Relaxed structures: Al2O3

In Al2O3, a fraction x of the Al atoms was replaced by Ga. Every composition used one cell of 10 atoms with 4 of these sites, and the atoms and the lattice relaxed.

Al3GaO6 (Cm), relaxed in PBEsol (VASP):
{"group": "Cm", "cell": {"a": 11.917, "b": 2.942, "c": 5.685, "beta": 104.11}, "sites": [["Al", "2a", 0.0908, 0, 0.796], ["Al", "2a", 0.1594, 0.5, 0.3174], ["Al", "2a", 0.3412, 0, 0.6813], ["Ga", "2a", 0.4082, 0.5, 0.2019], ["O", "2a", 0.0007, 0.5, 0.2614], ["O", "2a", 0.0045, 0.5, 0.7453], ["O", "2a", 0.1625, 0, 0.1093], ["O", "2a", 0.173, 0, 0.566], ["O", "2a", 0.3248, 0.5, 0.4399], ["O", "2a", 0.3349, 0.5, 0.8815]]}
